Relaxed structures: Ga6NP2As3

In Ga6NP2As3, a fraction x of the Ga atoms was replaced by Al. Every composition used one cell of 12 atoms with 6 of these sites, and the atoms and the lattice relaxed.

AlGa5NP2As3 (Cm), relaxed in LDA:
{"group": "Cm", "cell": {"a": 14.042, "b": 3.749, "c": 8.953, "beta": 105.91}, "sites": [["Al", "2a", 0.2774, 0, 0.0034], ["As", "2a", 0.103, 0, 0.5809], ["As", "2a", 0.1607, 0, 0.1618], ["As", "2a", 0.424, 0, 0.2293], ["Ga", "2a", 0.0551, 0.5, 0.1109], ["Ga", "2a", 0.1278, 0.5, 0.7526], ["Ga", "2a", 0.2258, 0, 0.4387], ["Ga", "2a", 0.3747, 0.5, 0.7944], ["Ga", "2a", 0.4404, 0.5, 0.3993], ["N", "2a", 0.2651, 0.5, 0.9022], ["P", "2a", 0.3182, 0.5, 0.5252], ["P", "2a", 0.4797, 0, 0.8492]]}

Al4Ga2NP2As3 (Cm), relaxed in LDA:
{"group": "Cm", "cell": {"a": 14.044, "b": 3.798, "c": 8.955, "beta": 105.92}, "sites": [["Al", "2a", 0.0529, 0.5, 0.0998], ["Al", "2a", 0.1332, 0.5, 0.7568], ["Al", "2a", 0.3716, 0.5, 0.7978], ["Al", "2a", 0.4417, 0.5, 0.4011], ["As", "2a", 0.104, 0, 0.5848], ["As", "2a", 0.1574, 0, 0.1629], ["As", "2a", 0.427, 0, 0.2314], ["Ga", "2a", 0.2261, 0, 0.441], ["Ga", "2a", 0.2781, 0, 0.0158], ["N", "2a", 0.2646, 0.5, 0.8935], ["P", "2a", 0.3179, 0.5, 0.5252], ["P", "2a", 0.4776, 0, 0.838]]}

Al5GaNP2As3 (Cm), relaxed in LDA:
{"group": "Cm", "cell": {"a": 14.024, "b": 3.804, "c": 8.982, "beta": 105.92}, "sites": [["Al", "2a", 0.0532, 0.5, 0.0999], ["Al", "2a", 0.1323, 0.5, 0.7565], ["Al", "2a", 0.2264, 0, 0.4407], ["Al", "2a", 0.3716, 0.5, 0.7979], ["Al", "2a", 0.4416, 0.5, 0.401], ["As", "2a", 0.1041, 0, 0.5852], ["As", "2a", 0.1578, 0, 0.1622], ["As", "2a", 0.4271, 0, 0.2314], ["Ga", "2a", 0.2783, 0, 0.015], ["N", "2a", 0.2642, 0.5, 0.8928], ["P", "2a", 0.3182, 0.5, 0.5259], ["P", "2a", 0.4773, 0, 0.8395]]}

Al6NP2As3 (Cm), relaxed in LDA:
{"group": "Cm", "cell": {"a": 14.011, "b": 3.781, "c": 8.959, "beta": 105.83}, "sites": [["Al", "2a", 0.0537, 0.5, 0.1044], ["Al", "2a", 0.1321, 0.5, 0.7583], ["Al", "2a", 0.2255, 0, 0.438], ["Al", "2a", 0.2795, 0, 0.0064], ["Al", "2a", 0.3712, 0.5, 0.7969], ["Al", "2a", 0.4417, 0.5, 0.4016], ["As", "2a", 0.1043, 0, 0.5864], ["As", "2a", 0.1598, 0, 0.1587], ["As", "2a", 0.4252, 0, 0.2313], ["N", "2a", 0.265, 0.5, 0.8977], ["P", "2a", 0.3176, 0.5, 0.5258], ["P", "2a", 0.4766, 0, 0.8427]]}
